Relaxed structures: Fe3Ga2

In Fe3Ga2, one Ga atom in 14 was replaced by Ge, Sn or Hg. All runs used one cell of 35 atoms, in which the atoms and the lattice relaxed.

Fe3Ga2 (R-3m), spin-polarized, relaxed in r2SCAN:
{"group": "R-3m", "cell": {"a": 4.132, "c": 12.817}, "sites": [["Fe", "3a", 0, 0, 0], ["Fe", "6c", 0, 0, 0.1917], ["Ga", "6c", 0, 0, 0.3992]]}

Ge substituting for Ga in Fe3Ga2 (R-3m), 1 in 14, spin-polarized, relaxed in PBEsol:
{"group": "R3", "cell": {"a": 10.676, "c": 12.798}, "sites": [["Fe", "3a", 0, 0, 0.1902], ["Fe", "3a", 0, 0, 0.808], ["Fe", "3a", 0, 0, 0.9993], ["Fe", "9b", 0.0466, 0.2344, 0.6658], ["Fe", "9b", 0.0468, 0.2377, 0.4749], ["Fe", "9b", 0.0478, 0.2382, 0.857], ["Fe", "9b", 0.142, 0.7129, 0.8098], ["Fe", "9b", 0.1435, 0.7153, 0.0003], ["Fe", "9b", 0.1437, 0.7134, 0.1917], ["Ga", "3a", 0, 0, 0.3962], ["Ga", "9b", 0.0457, 0.2374, 0.0647], ["Ga", "9b", 0.0484, 0.2389, 0.2675], ["Ga", "9b", 0.1409, 0.7146, 0.4005], ["Ga", "9b", 0.1429, 0.7147, 0.6023], ["Ge", "3a", 0, 0, 0.6025]]}

Ge substituting for Ga in Fe3Ga2 (R-3m), 1 in 14, spin-polarized, relaxed in r2SCAN:
{"group": "R3", "cell": {"a": 10.918, "c": 12.885}, "sites": [["Fe", "3a", 0, 0, 0.0009], ["Fe", "3a", 0, 0, 0.193], ["Fe", "3a", 0, 0, 0.8095], ["Fe", "9b", 0.0463, 0.8086, 0.8577], ["Fe", "9b", 0.0475, 0.8098, 0.4762], ["Fe", "9b", 0.0488, 0.8113, 0.6674], ["Fe", "9b", 0.1423, 0.4288, 0.8091], ["Fe", "9b", 0.143, 0.4293, 0.1901], ["Fe", "9b", 0.1467, 0.4329, 0.9996], ["Ga", "3a", 0, 0, 0.6038], ["Ga", "9b", 0.0461, 0.8072, 0.0646], ["Ga", "9b", 0.0496, 0.8076, 0.2651], ["Ga", "9b", 0.1394, 0.4284, 0.6015], ["Ga", "9b", 0.1427, 0.4266, 0.3999], ["Ge", "3a", 0, 0, 0.3995]]}

Sn substituting for Ga in Fe3Ga2 (R-3m), 1 in 14, spin-polarized, relaxed in PBEsol:
{"group": "R3", "cell": {"a": 10.734, "c": 12.877}, "sites": [["Fe", "3a", 0, 0, 0.0002], ["Fe", "3a", 0, 0, 0.1892], ["Fe", "3a", 0, 0, 0.8116], ["Fe", "9b", 0.0469, 0.2383, 0.4767], ["Fe", "9b", 0.0472, 0.2378, 0.8591], ["Fe", "9b", 0.048, 0.243, 0.671], ["Fe", "9b", 0.1367, 0.7153, 0.1872], ["Fe", "9b", 0.1421, 0.7138, 0.9976], ["Fe", "9b", 0.1468, 0.718, 0.8082], ["Ga", "3a", 0, 0, 0.3891], ["Ga", "9b", 0.0474, 0.2383, 0.268], ["Ga", "9b", 0.0517, 0.2388, 0.0658], ["Ga", "9b", 0.1405, 0.7145, 0.4009], ["Ga", "9b", 0.1438, 0.715, 0.6024], ["Sn", "3a", 0, 0, 0.5994]]}

Sn substituting for Ga in Fe3Ga2 (R-3m), 1 in 14, spin-polarized, relaxed in r2SCAN:
{"group": "R3", "cell": {"a": 10.975, "c": 12.957}, "sites": [["Fe", "3a", 0, 0, 0], ["Fe", "3a", 0, 0, 0.1887], ["Fe", "3a", 0, 0, 0.8119], ["Fe", "9b", 0.0453, 0.2435, 0.6691], ["Fe", "9b", 0.047, 0.2385, 0.4758], ["Fe", "9b", 0.0474, 0.2379, 0.8583], ["Fe", "9b", 0.1358, 0.714, 0.1887], ["Fe", "9b", 0.1411, 0.7138, 0.9991], ["Fe", "9b", 0.1472, 0.7173, 0.8092], ["Ga", "3a", 0, 0, 0.3897], ["Ga", "9b", 0.0465, 0.2362, 0.2671], ["Ga", "9b", 0.0513, 0.2376, 0.0664], ["Ga", "9b", 0.1379, 0.71, 0.4013], ["Ga", "9b", 0.1458, 0.715, 0.6015], ["Sn", "3a", 0, 0, 0.5998]]}

Hg substituting for Ga in Fe3Ga2 (R-3m), 1 in 14, spin-polarized, relaxed in PBEsol:
{"group": "R3", "cell": {"a": 10.754, "c": 12.825}, "sites": [["Fe", "3a", 0, 0, 0.0007], ["Fe", "3a", 0, 0, 0.1905], ["Fe", "3a", 0, 0, 0.8128], ["Fe", "9b", 0.0473, 0.2377, 0.86], ["Fe", "9b", 0.0476, 0.2408, 0.4756], ["Fe", "9b", 0.0487, 0.246, 0.6718], ["Fe", "9b", 0.1356, 0.7156, 0.1869], ["Fe", "9b", 0.1418, 0.7127, 0.9979], ["Fe", "9b", 0.1474, 0.7192, 0.8077], ["Ga", "3a", 0, 0, 0.3941], ["Ga", "9b", 0.0465, 0.2374, 0.2683], ["Ga", "9b", 0.0535, 0.2385, 0.0662], ["Ga", "9b", 0.1419, 0.7137, 0.3987], ["Ga", "9b", 0.1437, 0.7147, 0.6015], ["Hg", "3a", 0, 0, 0.598]]}

Hg substituting for Ga in Fe3Ga2 (R-3m), 1 in 14, spin-polarized, relaxed in r2SCAN:
{"group": "R3", "cell": {"a": 10.991, "c": 12.917}, "sites": [["Fe", "3a", 0, 0, 0.0008], ["Fe", "3a", 0, 0, 0.1901], ["Fe", "3a", 0, 0, 0.813], ["Fe", "9b", 0.045, 0.2446, 0.67], ["Fe", "9b", 0.0468, 0.2412, 0.4741], ["Fe", "9b", 0.0481, 0.2377, 0.8589], ["Fe", "9b", 0.1348, 0.7143, 0.1891], ["Fe", "9b", 0.14, 0.7123, 0.9992], ["Fe", "9b", 0.1478, 0.7184, 0.8087], ["Ga", "3a", 0, 0, 0.395], ["Ga", "9b", 0.0448, 0.2348, 0.267], ["Ga", "9b", 0.0534, 0.2371, 0.0664], ["Ga", "9b", 0.1399, 0.7099, 0.3997], ["Ga", "9b", 0.1465, 0.7162, 0.6012], ["Hg", "3a", 0, 0, 0.5984]]}
